Pt4Ge3CSe4 (P1)

This crystal was built from PtGeSe (Pca21) by replacing 25% of the Ge by C in an ordered pattern.

Method
Structure relaxed by PBEsol in the program VASP. Also run on that structure: the hybrid PBE0@PBE (GPAW). Relaxed separately: the machine-learned potential PET-MAD-S 1.6.

Computing times, on virtual CPUs of a shared server
Method | k-points | One run
PBEsol (VASP) | 5×5×5 | not given
revTPSS (VASP) | 5×5×5 | not given
PBE0@PBE (GPAW) | 3×3×3 | 3.7 min on 8 CPUs
PET-MAD-S 1.6 | n/a | under 1 s on 1 CPU
One run is the wall time to compute the 12-atom cell from scratch, at fixed geometry with those k-points, plus any analysis of its bands, orbitals and charges, which differs between methods.

The PBE0@PBE k-mesh misses a band edge, which was reached by a step of 0.26 eV along the PBEsol bands. Spin-orbit coupling is left out of the properties listed below, though the crystal holds Pt. The formation energy's elemental references include diamond-cubic C.

Structure
data_Pt4Ge3CSe4
_symmetry_space_group_name_H-M 'P1'
_symmetry_Int_Tables_number 1
_cell_length_a 5.862
_cell_length_b 5.899
_cell_length_c 5.975
_cell_angle_alpha 88.61
_cell_angle_beta 88.55
_cell_angle_gamma 88.72
loop_
_atom_site_label
_atom_site_fract_x
_atom_site_fract_y
_atom_site_fract_z
C1 0.107 0.1077 0.3648
Ge1 0.1253 0.6174 0.6182
Ge2 0.6161 0.3736 0.382
Ge3 0.6214 0.8857 0.6227
Se1 0.8897 0.3842 0.8683
Se2 0.9018 0.9023 0.1587
Se3 0.3805 0.1227 0.8616
Se4 0.3858 0.619 0.139
Pt1 0.0074 0.4559 0.2674
Pt2 0.5018 0.5109 0.7479
Pt3 0.4631 0.0156 0.2655
Pt4 0.0077 0.0051 0.7037

Properties
Method | Band gap (eV) | Formation energy (eV/atom) | Volume per atom (Å³) | Bulk modulus (GPa)
PBEsol | 0.16 | −0.256 | 17.20 | n/a
PBE0@PBE | 1.10 | n/a | n/a | n/a
PET-MAD-S 1.6 | n/a | −0.280 | 17.48 | 131

Stability
At 0 K, PET-MAD-S 1.6 finds no imaginary vibration at the zone centre. Its PBEsol energy of mixing from PtGeSe and PtCSe in the Pca21 structure is +102 meV/atom.